Nb4B7C (P-6m2)

Nb4B7C was built from WB2 (P63/mmc) by replacing W by Nb, then replacing 12.5% of the B by C in an ordered pattern.

How was it computed?
r2SCAN: meta-GGA DFT (our DFT code), gave the structure
HSE06: hybrid DFT (our DFT code), relaxed for itself
PBEsol: plane-wave DFT (our DFT code), relaxed for itself

Computing times, on virtual CPUs of a shared AMD EPYC server
Method | k-points | One run
r2SCAN (our DFT code) | 11×11×2 | 39 s on 1 CPU
r2SCAN (VASP) | 11×11×2 | not given
PBEsol (our DFT code) | 11×11×2 | 19 s on 1 CPU
MS-B86bl (VASP) | 11×11×2 | not given
HISS (our DFT code) | 10×10×2 | 1.8 min on 2 CPUs
HSE06 (our DFT code) | 10×10×2 | 94 s on 2 CPUs
One run is the wall time to compute the 12-atom cell from scratch, at fixed geometry with those k-points, plus any analysis of its bands, orbitals and charges, which differs between methods.

The formation energy's elemental references include diamond-cubic C. HSE06 tends to make a metal's bands too wide and its moments too large, so a GGA is often nearer to measurement. The density of states is a broadened average over interpolated bands, and can be 20% or more from the value at the Fermi level itself.

What does the calculation predict?
Property | r2SCAN | HSE06 | PBEsol
Formation energy (eV/atom) | −0.512 | −0.555 | −0.533
Volume per atom (Å³) | 9.69 | 9.55 | 9.53
Bulk modulus (GPa) | n/a | 296 | 288
Density of states within 0.4 eV of E_F (states/eV per atom) | 0.20 | 0.15 | 0.19
Shear modulus (GPa) | n/a | 215 | 208
Debye temperature from elasticity (K) | n/a | 882 | 866

It has no band gap in r2SCAN, and the states at the Fermi level are mainly Nb d. It has none in HISS or HSE06 either.

What is known of its stability?
At 0 K, PBEsol finds no imaginary vibration at the zone centre.

Where are the atoms?
The crystal is hexagonal (P-6m2). Its primitive cell in extended XYZ format, in Å:
12
Lattice="3.0281 0 0 -1.514 2.6224 0 0 0 14.6405" pbc="T T T"
C 0 0 3.66
B 0 0 10.98
B 0 1.748 3.66
B 1.514 0.874 10.98
B 0 1.748 0.288
B 1.514 0.874 14.364
B 1.514 0.874 7.597
B 0 1.748 7.032
Nb 0 1.748 9.296
Nb 1.514 0.874 5.337
Nb 1.514 0.874 1.983
Nb 0 1.748 12.665